Relaxed structures: HfZrO4

One point defect at a time was put into HfZrO4: Hf vacancy; Zr interstitial. The perfect cell has 24 atoms. Its lattice was held, and the atoms relaxed.

A neutral Zr interstitial in HfZrO4 (I41/a), 24-atom cell, relaxed in PBEsol (VASP):
25
Lattice="2.5241 2.5241 -5.1536 2.5241 2.5241 5.1536 5.0481 -5.0481 0" pbc="T T T"
Hf 5.048 0 -5.042
O 6.261 -1.234 -3.789
O 3.835 1.234 -3.789
Zr 2.524 2.524 -2.592
O 6.273 -3.804 -1.4
O 3.823 3.804 -1.4
O 3.798 -1.273 -1.307
O 6.298 1.273 -1.307
O 6.335 -1.29 -1.217
O 3.761 1.29 -1.217
Zr 5.048 0 -0.104
Hf 2.524 2.524 0.2
O 3.802 -1.231 1.203
O 8.847 -1.248 1.224
O 1.249 1.248 1.224
O 6.295 1.231 1.203
O 6.313 -1.246 1.337
O 3.783 1.246 1.337
Zr 5.032 -2.375 2.579
Hf 2.693 -0.012 2.579
Hf 7.404 0.012 2.579
Zr 5.064 2.375 2.579
O 6.256 -1.197 3.935
O 3.84 1.197 3.935
Zr 2.524 2.524 4.951
